Crystal record: CuBiVO4 (P4322)

The starting structure is that of LiMnSbO4 (P4322), with Mn replaced by V, Sb replaced by Bi, and Li replaced by Cu.

Method
VASP relaxed the atoms and the lattice in PBE+U, with PBE PAW potentials (O, V_pv, Cu, Bi), a 520 eV cutoff, Gaussian smearing of 0.05 eV, U = 3.25 eV on V d and 4×4×3 k-points along the computed cell's own vectors. r2SCAN was run once at that geometry, with no U, from the same starting spins. The spins are collinear and spin–orbit coupling is left out, so no moment has an orbital part. An atom's moment is the part within a sphere round it, so the atoms' moments needn't add up to the cell's. In a test, such moments on V to Ni lay typically 0.2 to 0.4 μB from measured ordered moments. In a test, a search of spin orders like the one below ended with antiparallel spins for three in four known antiferromagnets, and with parallel ones for seven in eight ferromagnets.

Computing times, on virtual CPUs of a shared Intel Xeon server
Method | k-points | Work | Runs | Total CPU time
PBE+U (VASP) | 4×4×3 | 1 cell of 28 atoms, relaxed | 6 | 4.6 h
r2SCAN (VASP) | 4×4×3 | 1 cell of 28 atoms, fixed geometry | 1 | 69 min
A total includes any relaxation, mostly from another method's geometry, and further runs for band edges, spin states, other properties or references, whose cells and meshes can differ.

The atoms moved far, or the cell changed much in shape, as it relaxed. So its bonds may not be those of the starting structure. In a metal, r2SCAN tends to overstate moments. The PBE+U formation energy is against the pure elements, each relaxed by the same method but with no U on V. It includes the fitted corrections of Wang et al. (2021) that the Materials Project uses: −0.687 eV for each O and −1.700 eV for each V. In a test on known compounds, such values lay typically 0.05 eV per atom from measured enthalpies, and over 0.18 in one case of ten. It doesn't show whether the crystal is stable against other compounds.

Results
Net spin moment of the 28-atom cell: PBE+U gives 4.00 μB, r2SCAN gives 4.00 μB
Formation energy: PBE+U gives −1.671 eV/atom
Volume: PBE+U gives 15.30 Å³ per atom

In PBE+U the state given has parallel spins, and no gap or one of under 0.1 eV. Its spins started with sizes of 3 μB on V and 1 μB on Cu. The crystal was first relaxed from a start with parallel spins, and two other patterns of signs were then tried at that geometry. The first state is the one given. The nearest other had antiparallel spins that don't cancel, with a net moment of 2.00 μB for this cell, and lay within 1 meV per atom of V of it, above or below. So small a difference leaves the true order open. The relaxation kept the symmetry of the atoms and their starting spins. Any distortions of under 0.02 Å were then averaged out.

Structure
The crystal is tetragonal (P4322). Its 28-atom cell in JSON:
{"lattice_angstrom": [[6.6602, 0.0, 0.0], [0.0, 6.6602, 0.0], [0.0, 0.0, 9.657]], "species": ["O", "O", "O", "O", "O", "O", "O", "O", "O", "O", "O", "O", "O", "O", "O", "O", "V", "V", "V", "V", "Cu", "Cu", "Cu", "Cu", "Bi", "Bi", "Bi", "Bi"], "fractional": [[0.7236, 0.9476, 0.5261], [0.2764, 0.9476, 0.4739], [0.0524, 0.2764, 0.2239], [0.9476, 0.2764, 0.7761], [0.0524, 0.7236, 0.2761], [0.9476, 0.7236, 0.7239], [0.7236, 0.0524, 0.9739], [0.2764, 0.0524, 0.0261], [0.4927, 0.2773, 0.2547], [0.5073, 0.2773, 0.7453], [0.7227, 0.5073, 0.4953], [0.2773, 0.5073, 0.5047], [0.7227, 0.4927, 0.0047], [0.2773, 0.4927, 0.9953], [0.5073, 0.7227, 0.7547], [0.4927, 0.7227, 0.2453], [0.2968, 0.2968, 0.125], [0.7032, 0.7032, 0.625], [0.7032, 0.2968, 0.875], [0.2968, 0.7032, 0.375], [0.0207, 0.0, 0.25], [0.9794, 0.0, 0.75], [0.0, 0.9794, 0.5], [0.0, 0.0207, 0.0], [0.5, 0.2038, 0.5], [0.7962, 0.5, 0.25], [0.2038, 0.5, 0.75], [0.5, 0.7962, 0.0]]}

Spin moments in μB, in the same order of atoms:
PBE+U: −0.01 −0.01 −0.01 −0.01 −0.01 −0.01 −0.01 −0.01 −0.04 −0.04 −0.04 −0.04 −0.04 −0.04 −0.04 −0.04 1.03 1.03 1.03 1.03 0.00 0.00 0.00 0.00 0.01 0.01 0.01 0.01
r2SCAN: −0.01 −0.01 −0.01 −0.01 −0.01 −0.01 −0.01 −0.01 −0.04 −0.04 −0.04 −0.04 −0.04 −0.04 −0.04 −0.04 0.99 0.99 0.99 0.99 0.00 0.00 0.00 0.00 0.02 0.02 0.02 0.02